Relaxed structures: Fe3CoPt3Ni5

Biaxial strain was applied to Fe3CoPt3Ni5 in the (001) plane. Positive strain is tensile. Indices refer to the conventional cell of the ordered crystal (Pmm2). The atoms and the rest of the lattice relaxed, so that the only stress is the imposed one.

Fe3CoPt3Ni5 (Pmm2), spin-polarized, relaxed in PBE (VASP):
{"group": "Pmm2", "cell": {"a": 3.687, "b": 3.695, "c": 10.983}, "sites": [["Co", "1c", 0.5, 0, 0.5043], ["Fe", "1a", 0, 0, 0.005], ["Fe", "1a", 0, 0, 0.3267], ["Fe", "1a", 0, 0, 0.6693], ["Ni", "1b", 0, 0.5, 0.1578], ["Ni", "1c", 0.5, 0, 0.1574], ["Ni", "1c", 0.5, 0, 0.8383], ["Ni", "1d", 0.5, 0.5, 0.0035], ["Ni", "1d", 0.5, 0.5, 0.6707], ["Pt", "1b", 0, 0.5, 0.5057], ["Pt", "1b", 0, 0.5, 0.8376], ["Pt", "1d", 0.5, 0.5, 0.3239]]}

Fe3CoPt3Ni5 (Pmm2), spin-polarized, relaxed in r2SCAN (VASP):
{"group": "Pmm2", "cell": {"a": 3.667, "b": 3.672, "c": 10.95}, "sites": [["Co", "1c", 0.5, 0, 0.5049], ["Fe", "1a", 0, 0, 0.0049], ["Fe", "1a", 0, 0, 0.3258], ["Fe", "1a", 0, 0, 0.6705], ["Ni", "1b", 0, 0.5, 0.157], ["Ni", "1c", 0.5, 0, 0.1559], ["Ni", "1c", 0.5, 0, 0.8393], ["Ni", "1d", 0.5, 0.5, 0.0035], ["Ni", "1d", 0.5, 0.5, 0.6723], ["Pt", "1b", 0, 0.5, 0.5057], ["Pt", "1b", 0, 0.5, 0.838], ["Pt", "1d", 0.5, 0.5, 0.3223]]}

Fe3CoPt3Ni5 (Pmm2), -0.75% biaxial strain in the (001) plane, spin-polarized, relaxed in PBE (VASP):
{"group": "Pmm2", "cell": {"a": 3.66, "b": 3.667, "c": 11.077}, "sites": [["Co", "1c", 0.5, 0, 0.5043], ["Fe", "1a", 0, 0, 0.005], ["Fe", "1a", 0, 0, 0.3267], ["Fe", "1a", 0, 0, 0.6693], ["Ni", "1b", 0, 0.5, 0.1579], ["Ni", "1c", 0.5, 0, 0.1575], ["Ni", "1c", 0.5, 0, 0.8382], ["Ni", "1d", 0.5, 0.5, 0.0034], ["Ni", "1d", 0.5, 0.5, 0.6706], ["Pt", "1b", 0, 0.5, 0.5057], ["Pt", "1b", 0, 0.5, 0.8374], ["Pt", "1d", 0.5, 0.5, 0.324]]}

Fe3CoPt3Ni5 (Pmm2), -1.5% biaxial strain in the (001) plane, spin-polarized, relaxed in PBE (VASP):
{"group": "Pmm2", "cell": {"a": 3.632, "b": 3.64, "c": 11.171}, "sites": [["Co", "1c", 0.5, 0, 0.5041], ["Fe", "1a", 0, 0, 0.005], ["Fe", "1a", 0, 0, 0.3267], ["Fe", "1a", 0, 0, 0.6693], ["Ni", "1b", 0, 0.5, 0.1581], ["Ni", "1c", 0.5, 0, 0.1577], ["Ni", "1c", 0.5, 0, 0.8382], ["Ni", "1d", 0.5, 0.5, 0.0033], ["Ni", "1d", 0.5, 0.5, 0.6705], ["Pt", "1b", 0, 0.5, 0.5056], ["Pt", "1b", 0, 0.5, 0.8373], ["Pt", "1d", 0.5, 0.5, 0.324]]}

Fe3CoPt3Ni5 (Pmm2), -2.25% biaxial strain in the (001) plane, spin-polarized, relaxed in PBE (VASP):
{"group": "Pmm2", "cell": {"a": 3.604, "b": 3.612, "c": 11.263}, "sites": [["Co", "1c", 0.5, 0, 0.5041], ["Fe", "1a", 0, 0, 0.0049], ["Fe", "1a", 0, 0, 0.3267], ["Fe", "1a", 0, 0, 0.6694], ["Ni", "1b", 0, 0.5, 0.1582], ["Ni", "1c", 0.5, 0, 0.1577], ["Ni", "1c", 0.5, 0, 0.8381], ["Ni", "1d", 0.5, 0.5, 0.0032], ["Ni", "1d", 0.5, 0.5, 0.6705], ["Pt", "1b", 0, 0.5, 0.5058], ["Pt", "1b", 0, 0.5, 0.8372], ["Pt", "1d", 0.5, 0.5, 0.3241]]}

Fe3CoPt3Ni5 (Pmm2), -2.25% biaxial strain in the (001) plane, spin-polarized, relaxed in r2SCAN (VASP):
{"group": "Pmm2", "cell": {"a": 3.585, "b": 3.589, "c": 11.247}, "sites": [["Co", "1c", 0.5, 0, 0.5046], ["Fe", "1a", 0, 0, 0.0048], ["Fe", "1a", 0, 0, 0.3256], ["Fe", "1a", 0, 0, 0.6709], ["Ni", "1b", 0, 0.5, 0.157], ["Ni", "1c", 0.5, 0, 0.156], ["Ni", "1c", 0.5, 0, 0.8395], ["Ni", "1d", 0.5, 0.5, 0.0033], ["Ni", "1d", 0.5, 0.5, 0.6726], ["Pt", "1b", 0, 0.5, 0.506], ["Pt", "1b", 0, 0.5, 0.8377], ["Pt", "1d", 0.5, 0.5, 0.3221]]}

Fe3CoPt3Ni5 (Pmm2), -2.25% biaxial strain in the (001) plane, other dimensions held, spin-polarized, relaxed in PBE (VASP):
{"group": "Pmm2", "cell": {"a": 3.604, "b": 3.612, "c": 10.983}, "sites": [["Co", "1c", 0.5, 0, 0.5043], ["Fe", "1a", 0, 0, 0.0052], ["Fe", "1a", 0, 0, 0.3263], ["Fe", "1a", 0, 0, 0.6695], ["Ni", "1b", 0, 0.5, 0.1577], ["Ni", "1c", 0.5, 0, 0.1574], ["Ni", "1c", 0.5, 0, 0.8382], ["Ni", "1d", 0.5, 0.5, 0.0036], ["Ni", "1d", 0.5, 0.5, 0.6707], ["Pt", "1b", 0, 0.5, 0.5057], ["Pt", "1b", 0, 0.5, 0.8376], ["Pt", "1d", 0.5, 0.5, 0.3239]]}
